Relaxed structures: KCu4S3

In KCu4S3, every S atom was replaced by O or Se. Each began in the structure of KCu4S3, and the atoms and the lattice relaxed within its symmetry.

KCu4S3 (P4/mmm), relaxed in SCAN (VASP):
{"group": "P4/mmm", "cell": {"a": 3.825, "c": 9.337}, "sites": [["Cu", "4i", 0, 0.5, 0.1602], ["K", "1b", 0, 0, 0.5], ["S", "1a", 0, 0, 0], ["S", "2h", 0.5, 0.5, 0.2941]]}

KCu4O3 (P4/mmm), unstable to distortion according to a learned potential, relaxed in SCAN (VASP):
{"group": "P4/mmm", "cell": {"a": 3.698, "c": 7.799}, "sites": [["Cu", "4i", 0, 0.5, 0.1696], ["K", "1b", 0, 0, 0.5], ["O", "1a", 0, 0, 0], ["O", "2h", 0.5, 0.5, 0.2468]]}

KCu4Se3 (P4/mmm), relaxed in PBEsol (VASP):
{"group": "P4/mmm", "cell": {"a": 3.932, "c": 9.734}, "sites": [["Cu", "4i", 0, 0.5, 0.1616], ["K", "1b", 0, 0, 0.5], ["Se", "1a", 0, 0, 0], ["Se", "2h", 0.5, 0.5, 0.3034]]}

KCu4Se3 (P4/mmm), held on the lattice of KCu4S3, relaxed in PBEsol (VASP):
{"group": "P4/mmm", "cell": {"a": 3.815, "c": 9.198}, "sites": [["Cu", "4i", 0, 0.5, 0.1674], ["K", "1b", 0, 0, 0.5], ["Se", "1a", 0, 0, 0], ["Se", "2h", 0.5, 0.5, 0.3196]]}
